KNaNiF6 (F-43m)

KNaNiF6 was built from Rb2NiF6 (Fm-3m) by replacing Rb by K, then replacing 50% of the K by Na in an ordered pattern.

How was it computed?
VASP relaxed the cell in r2SCAN, with PBE PAW potentials (F, Na_pv, K_sv, Ni), a 520 eV cutoff, Gaussian smearing of 0.02 eV. That geometry also served for the hybrid HSE06 (Quantum ESPRESSO). A copy was also relaxed with PBE (Quantum ESPRESSO).

Computing times, on virtual CPUs of a shared server
Method | k-points | One run
r2SCAN (VASP) | 6×6×6 | not given
r2SCAN (GPAW) | 6×6×6 | not given
PBE (Quantum ESPRESSO) | 6×6×6 | 2.9 min on 1 CPU
MS2 (VASP) | 6×6×6 | not given
HSE06 (Quantum ESPRESSO) | 3×3×3 | 5 min on 8 CPUs
One run is the wall time to compute the 9-atom cell from scratch, at fixed geometry with those k-points, plus any analysis of its bands, orbitals and charges, which differs between methods.

A machine-learned potential finds that this structure, once disturbed, distorts and gains at least 8 meV per atom. The HSE06 k-mesh misses a band edge, which was reached by a step of 0.19 eV along the r2SCAN bands. The properties listed below are for a state with no moment on Ni.

Where are the atoms?
The crystal is cubic (F-43m). Its primitive cell in extended XYZ format, in Å:
9
Lattice="0 3.8883 3.8883 3.8883 0 3.8883 3.8883 3.8883 0" pbc="T T T"
F 3.888 5.996 3.888
F 3.888 3.888 1.781
F 3.888 3.888 5.996
F 3.888 1.781 3.888
F 5.996 3.888 3.888
F 1.781 3.888 3.888
Ni 0 0 0
Na 5.832 5.832 5.832
K 1.944 1.944 1.944

What does the calculation predict?
Band gap (eV): r2SCAN gives 2.31, HSE06 gives 4.11, PBE gives 1.68
Formation energy (eV/atom): r2SCAN gives −2.403, PBE gives −2.155
Volume per atom (Å³): r2SCAN gives 13.06, PBE gives 14.39
Harmonic-mean electron mass (m_e): r2SCAN gives 2.129, PBE gives 2.413

In r2SCAN the gap is direct; the valence edge is mainly Ni d and F p; the conduction edge is mainly Ni d and F p.

What is known of its stability?
At 0 K, PBE finds it unstable, with imaginary vibration at the zone centre (down to 55i cm⁻¹), though local-orbital PBE+U in the program SIESTA finds no imaginary vibration at the zone centre.